TiRh4Al3 (P4/mmm)

The starting structure is a calculated one from the Alexandria database (agm005981220).

r2SCAN: meta-GGA DFT (our DFT code), gave the structure
HSE06: hybrid DFT (our DFT code), relaxed for itself
PBEsol: plane-wave DFT (our DFT code), relaxed for itself

Computing times, on virtual CPUs of a shared AMD EPYC server
Method | k-points | One run
r2SCAN (our DFT code) | 8×8×6 | 30 s on 1 CPU
r2SCAN (VASP) | 8×8×6 | not given
PBEsol (our DFT code) | 8×8×6 | 28 s on 1 CPU
r2SCAN+SOC (our DFT code) | 8×8×6 | 79 s on 1 CPU
HSEsol (our DFT code) | 7×7×5 | 34 s on 4 CPUs
HSE06 (our DFT code) | 7×7×5 | 35 s on 4 CPUs
PBEsol+DMFT (w2dynamics) | 8×8×6 | not given
One run is the wall time to compute the 8-atom cell from scratch, at fixed geometry with those k-points, plus any analysis of its bands, orbitals and charges, which differs between methods. DMFT's k-points and times are for primitive cells, which can have fewer atoms, and one run covers its bands and all the iterations of its loop.

The resistivity is only the part that phonons cause in a perfect, ordered crystal, by the Boltzmann equation with harmonic phonons and no thermal expansion. In tests, half of 74 compounds measured 1.1 to 2 times r2SCAN's value, or 1.2 to 2.1 times PBEsol's, in part from their defects. A quarter measured more, carbides often several times as much, and a few about a third less than was computed. The mean over directions is the inverse of the mean conductivity, and is near a polycrystal's value. HSE06 tends to make a metal's bands too wide and its moments too large, so a GGA is often nearer to measurement.

{"space_group": "P4/mmm (No. 123)", "abc_angstrom": [4.249, 4.249, 6.03], "angles": [90, 90, 90], "sites": [["Al", "1b", 0, 0, 0.5], ["Al", "1c", 0.5, 0.5, 0], ["Al", "1d", 0.5, 0.5, 0.5], ["Ti", "1a", 0, 0, 0], ["Rh", "4i", 0, 0.5, 0.2531]]}

Formation energy (eV/atom): r2SCAN gives −1.117, HSE06 gives −1.293, PBEsol gives −1.040
Volume per atom (Å³): r2SCAN gives 13.61, HSE06 gives 13.47, PBEsol gives 13.48
Resistivity from phonons at 300 K (mean over directions), in μΩ cm: PBEsol gives 18.8
Bulk modulus (GPa): HSE06 gives 219, PBEsol gives 213

It has no band gap in r2SCAN. It has none in HSEsol or HSE06 either. Dynamical mean-field theory (PBEsol+DMFT in w2dynamics; U = 4.5 eV and J = 0.67 eV on Rh d; U = 3.7 eV and J = 0.57 eV on Ti d) describes the paramagnet at 600 K. Such results depend on U and J. The paramagnet is a Fermi liquid. It has a mass enhancement of 1.1 and no large unscreened d moment.

At 0 K, PBEsol finds no imaginary vibration in a supercell of 144 atoms.